Crystal record: MgYLu (C2)

MgYLu was modelled from MgY2 (R32) by replacing 50% of the Y by Lu in an ordered pattern.

Structure relaxed by PBEsol in the program VASP.

Computing times, on virtual CPUs of a shared server
Method | k-points | One run
PBEsol (VASP) | 8×8×8 | 5.2 min on 2 CPUs
r2SCAN+rVV10 (VASP) | 8×8×8 | 7.3 min on 6 CPUs
One run is the wall time to compute the 6-atom cell from scratch, at fixed geometry with those k-points, plus any analysis of its bands, orbitals and charges, which differs between methods.

The density of states is a broadened average over interpolated bands, and can be 20% or more from the value at the Fermi level itself. The k-mesh alone can make changes of about 3% in the density of states, so its trend here is hardly resolved.

The crystal is monoclinic (C2). Its primitive cell in extended XYZ format, in Å:
6
Lattice="2.9016 1.6752 5.5213 -2.9323 1.6942 5.5317 0.001 -3.3865 5.5317" pbc="T T T"
Mg -0.013 -0.022 2.771
Mg -0.004 -0.017 13.814
Lu -1.969 0.026 5.532
Lu -0.024 0.007 8.292
Y 0.948 -1.723 5.551
Y 0.988 -1.7 11.034

Property | PBEsol
Formation energy (eV/atom) | 0.061
Volume per atom (Å³) | 27.26
Density of states within 0.4 eV of E_F (states/eV per atom) | 1.28

It has no band gap in PBEsol, and the states at the Fermi level are mainly Y d and Lu d. The machine-learned potential PET-MAD-S 1.6 has no result, as it relaxes the crystal to another structure.

In PBEsol it is unstable against its elements.